Relaxed structures: InGaAlAs3

In InGaAlAs3, one Al atom in 4 (site 1 of 2) was replaced by Ge or Hg. All runs used one cell of 24 atoms, in which the atoms and the lattice relaxed.

InGaAlAs3 (P1), relaxed in PBE (GPAW):
24
Lattice="-0.0018 8.3293 0.0006 2.4026 4.1636 -6.8083 -10.8135 2.0847 0.0011" pbc="T T T"
Ga 2.371 4.165 -6.799
Ga 2.37 8.329 -6.799
As -3.961 8.33 -6.404
As -3.962 12.494 -6.404
Ga -1.602 4.164 -5.669
Ga -1.603 8.329 -5.669
As -7.918 8.331 -5.462
As -7.919 12.496 -5.461
Al -5.572 4.166 -4.537
Al -5.573 8.331 -4.537
As -1.311 6.246 -4.283
As -1.312 10.411 -4.283
In 1.181 6.246 -3.445
In 1.18 10.411 -3.444
As -5.145 6.248 -3.199
As -5.146 10.413 -3.199
Al -2.81 2.083 -2.265
Al -2.81 6.248 -2.265
As -9.286 6.248 -1.909
As -9.287 10.413 -1.909
In -6.785 2.084 -1.119
In -6.785 6.249 -1.118
As -2.425 4.165 -0.857
As -2.426 8.33 -0.857

InGaAlAs3 (P1), relaxed in r2SCAN (GPAW):
24
Lattice="-0.0013 8.2256 0.0004 2.374 4.112 -6.7297 -10.6865 2.0581 0.0001" pbc="T T T"
Ga 2.341 4.113 -6.72
Ga 2.34 8.226 -6.72
As -3.905 8.225 -6.33
As -3.906 12.338 -6.33
Ga -1.581 4.112 -5.604
Ga -1.582 8.225 -5.604
As -7.828 8.228 -5.406
As -7.829 12.34 -5.406
Al -5.507 4.114 -4.489
Al -5.508 8.227 -4.489
As -1.297 6.168 -4.24
As -1.297 10.281 -4.24
In 1.166 6.169 -3.407
In 1.166 10.282 -3.407
As -5.086 6.17 -3.162
As -5.087 10.283 -3.162
Al -2.775 2.057 -2.236
Al -2.776 6.17 -2.236
As -9.182 6.17 -1.883
As -9.183 10.283 -1.882
In -6.706 2.056 -1.107
In -6.707 6.169 -1.106
As -2.393 4.113 -0.838
As -2.394 8.226 -0.838

Ge substituting for Al (site 1 of 2) in InGaAlAs3 (P1), 1 in 4, relaxed in PBE (GPAW):
24
Lattice="-0.0092 8.3882 -0.0177 2.4017 4.2059 -6.8458 -10.8496 2.109 -0.0112" pbc="T T T"
As -3.976 8.41 -6.463
As -3.979 12.604 -6.469
Ga -1.6 4.206 -5.703
Ga -1.599 8.4 -5.685
As -7.985 8.426 -5.531
As -7.962 12.612 -5.525
Ge -5.607 8.385 -4.556
Al -5.612 12.592 -4.619
As -1.327 6.296 -4.317
As -1.331 10.505 -4.326
In 1.172 6.297 -3.466
In 1.17 10.492 -3.492
As -5.149 6.241 -3.19
As -5.161 10.542 -3.222
Al -2.796 2.107 -2.275
Al -2.798 6.287 -2.281
As -9.33 6.307 -1.953
As -9.334 10.51 -1.963
In -6.842 6.308 -1.132
In -6.843 10.48 -1.147
As -2.446 4.2 -0.87
As -2.446 8.394 -0.89
Ga -0.039 4.216 -0.012
Ga -0.039 8.378 -0.019

Ge substituting for Al (site 1 of 2) in InGaAlAs3 (P1), 1 in 4, relaxed in r2SCAN (GPAW):
24
Lattice="-0.0064 8.2853 -0.0121 2.3558 4.1507 -6.7374 -10.7196 2.0797 -0.0392" pbc="T T T"
Ga 2.313 8.313 -6.742
As -3.929 12.443 -6.401
As -3.961 8.299 -6.331
Ga -1.616 8.292 -5.595
Ga -1.603 12.436 -5.645
As -7.894 8.303 -5.497
As -7.873 12.458 -5.476
Al -5.544 12.44 -4.577
Ge -5.568 8.277 -4.437
As -1.315 6.211 -4.262
As -1.319 10.374 -4.268
In 1.158 6.214 -3.43
In 1.152 10.368 -3.436
As -5.1 10.454 -3.182
As -5.092 6.118 -3.15
Al -2.777 2.096 -2.246
Al -2.779 6.192 -2.25
As -9.218 10.372 -1.961
As -9.22 6.229 -1.941
In -6.749 2.087 -1.125
In -6.758 6.206 -1.121
As -2.413 8.287 -0.885
As -2.41 4.149 -0.831
Ga -0.044 8.276 -0.035

Hg substituting for Al (site 1 of 2) in InGaAlAs3 (P1), 1 in 4, relaxed in PBE (GPAW):
24
Lattice="0.0008 8.3817 0.002 2.4122 4.1895 -6.7939 -10.94 2.0944 -0.0304" pbc="T T T"
Ga 2.377 8.391 -6.785
As -3.925 8.381 -6.454
As -4.02 12.567 -6.41
Ga -1.587 8.383 -5.688
Ga -1.638 12.567 -5.674
As -8.17 8.373 -5.529
As -8.012 12.575 -5.478
Al -5.65 4.189 -4.536
Hg -5.748 8.388 -4.524
As -1.363 6.283 -4.285
As -1.314 10.476 -4.282
In 1.132 6.283 -3.435
In 1.196 10.477 -3.434
As -5.175 6.189 -3.157
As -5.151 10.575 -3.144
Al -2.822 2.117 -2.256
Al -2.863 6.265 -2.265
As -9.377 6.287 -1.929
As -9.39 10.471 -1.927
In -6.867 2.096 -1.141
In -6.865 6.283 -1.141
As -2.396 4.206 -0.867
As -2.473 8.367 -0.887
Ga -0.078 8.371 -0.006

Hg substituting for Al (site 1 of 2) in InGaAlAs3 (P1), 1 in 4, relaxed in r2SCAN (GPAW):
24
Lattice="0.0026 8.2709 0.0021 2.3802 4.1345 -6.7077 -10.8184 2.0644 -0.0398" pbc="T T T"
Ga 2.343 8.281 -6.699
As -3.868 8.268 -6.381
As -3.965 12.4 -6.329
Ga -1.568 8.272 -5.617
Ga -1.618 12.402 -5.604
As -8.088 8.26 -5.476
As -7.929 12.406 -5.424
Al -5.596 4.132 -4.491
Hg -5.69 8.276 -4.485
As -1.348 6.2 -4.237
As -1.302 10.338 -4.236
In 1.117 6.2 -3.391
In 1.177 10.34 -3.394
As -5.119 6.103 -3.119
As -5.094 10.436 -3.107
Al -2.792 2.088 -2.227
Al -2.831 6.184 -2.238
As -9.278 6.2 -1.907
As -9.29 10.332 -1.906
In -6.799 2.061 -1.132
In -6.795 6.202 -1.131
As -2.44 8.256 -0.869
As -2.365 4.151 -0.85
Ga -0.077 8.259 -0.006
